Relaxed structures: Ga

In pure Ga, one Ga atom in 32 was replaced by Mg or Hg. All runs used one cell of 32 atoms, in which the atoms and the lattice relaxed.

Mg substituting for Ga in Ga (Cmce), 1 in 32, relaxed in PBE (GPAW):
32
Lattice="0 -0.0225 -9.3501 -8.9545 0 0 -4.4772 7.8976 -4.6562" pbc="T T T"
Ga -6.716 6.675 -12.035
Mg -11.193 6.762 -11.972
Ga -8.948 5.123 -11.354
Ga -4.484 5.123 -11.354
Ga -6.716 5.132 -9.751
Ga -11.193 5.057 -9.705
Ga -8.933 1.158 -9.645
Ga -4.499 1.158 -9.645
Ga -8.979 6.663 -9.068
Ga -4.453 6.663 -9.068
Ga -2.239 2.637 -8.952
Ga -6.716 2.703 -8.964
Ga -11.193 6.646 -7.399
Ga -6.716 6.657 -7.442
Ga -8.964 2.732 -7.348
Ga -4.468 2.732 -7.348
Ga -8.956 5.193 -6.708
Ga -4.476 5.193 -6.708
Ga -2.239 1.215 -6.594
Ga -6.716 1.361 -6.563
Ga -6.716 5.223 -5.055
Ga -8.936 1.254 -5
Ga -4.495 1.254 -5
Ga -11.193 5.195 -5.041
Ga -2.239 2.749 -4.275
Ga -6.716 2.804 -4.257
Ga -8.948 6.6 -4.331
Ga -4.484 6.6 -4.331
Ga -8.951 2.681 -2.627
Ga -4.481 2.681 -2.627
Ga -6.716 1.193 -1.978
Ga -2.239 1.188 -1.954

Hg substituting for Ga in Ga (Cmce), 1 in 32, relaxed in PBE (GPAW):
32
Lattice="0 -0.0068 -9.3712 -9.0007 0 0 -4.5004 7.8786 -4.6799" pbc="T T T"
Ga -6.751 6.631 -12.07
Hg -11.251 6.753 -12.113
Ga -8.988 5.148 -11.358
Ga -4.513 5.148 -11.358
Ga -9.003 1.218 -9.724
Ga -4.498 1.218 -9.724
Ga -11.251 5.143 -9.692
Ga -6.751 5.152 -9.736
Ga -6.751 2.709 -8.993
Ga -2.25 2.694 -8.994
Ga -9.01 6.642 -9.04
Ga -4.491 6.642 -9.04
Ga -9.017 2.706 -7.384
Ga -4.485 2.706 -7.384
Ga -6.751 6.639 -7.402
Ga -11.251 6.654 -7.368
Ga -2.25 1.2 -6.654
Ga -9.005 5.161 -6.697
Ga -4.496 5.161 -6.697
Ga -6.751 1.339 -6.597
Ga -11.251 5.128 -5.066
Ga -6.751 5.15 -5.056
Ga -9 1.231 -5.027
Ga -4.502 1.231 -5.027
Ga -8.959 6.64 -4.373
Ga -4.542 6.64 -4.373
Ga -6.751 2.729 -4.26
Ga -2.25 2.691 -4.325
Ga -9.013 2.704 -2.681
Ga -4.488 2.704 -2.681
Ga -6.751 1.222 -1.962
Ga -2.25 1.212 -1.965
